Relaxed structures: Au3Cu3Sn2

The amount of Zn in Au3Cu3Sn2 was varied, by putting it in place of one Au atom (site 2 of 2) in cells of 32 and 16 atoms. In each cell the atoms and the lattice relaxed.

Zn substituting for Au (site 2 of 2) in Au3Cu3Sn2 (Amm2), 8.33% Zn, relaxed in PBEsol (VASP):
{"group": "Cmm2", "cell": {"a": 8.485, "b": 11.733, "c": 10.649}, "sites": [["Au", "2a", 0, 0, 0.8196], ["Au", "4e", 0, 0.2546, 0.3213], ["Au", "8f", 0.2394, 0.1247, 0.4378], ["Au", "8f", 0.2472, 0.374, 0.9286], ["Cu", "4c", 0.25, 0.25, 0.6505], ["Cu", "4d", 0.2488, 0, 0.1417], ["Cu", "4e", 0, 0.1085, 0.0801], ["Cu", "4e", 0, 0.1137, 0.5988], ["Cu", "4e", 0, 0.33, 0.5666], ["Cu", "4e", 0, 0.3887, 0.0991], ["Sn", "2a", 0, 0, 0.3102], ["Sn", "2b", 0, 0.5, 0.3256], ["Sn", "4c", 0.25, 0.25, 0.1573], ["Sn", "4d", 0.2129, 0.5, 0.6675], ["Sn", "4e", 0, 0.2491, 0.8112], ["Zn", "2b", 0, 0.5, 0.8907]]}

Zn substituting for Au (site 2 of 2) in Au3Cu3Sn2 (Amm2), 16.7% Zn, relaxed in PBEsol (VASP):
16
Lattice="6.1164 0 0 -3.0582 4.2157 5.1244 3.0582 -4.2157 5.1244" pbc="T T T"
Cu 0 0.09 1.361
Sn 3.058 -0.29 1.746
Sn 6.116 -2.108 3.074
Sn 0 2.108 3.187
Au 3.058 2.108 3.351
Au 1.462 -0.078 4.337
Au 4.655 -0.078 4.337
Zn 3.058 -2.108 4.388
Cu 1.798 2.108 5.798
Cu 4.319 2.108 5.798
Cu 4.795 -2.108 6.168
Cu 7.438 -2.108 6.168
Cu 3.058 -0.09 6.486
Sn 0 0.29 6.87
Au 1.597 0.078 9.462
Au 4.52 0.078 9.462
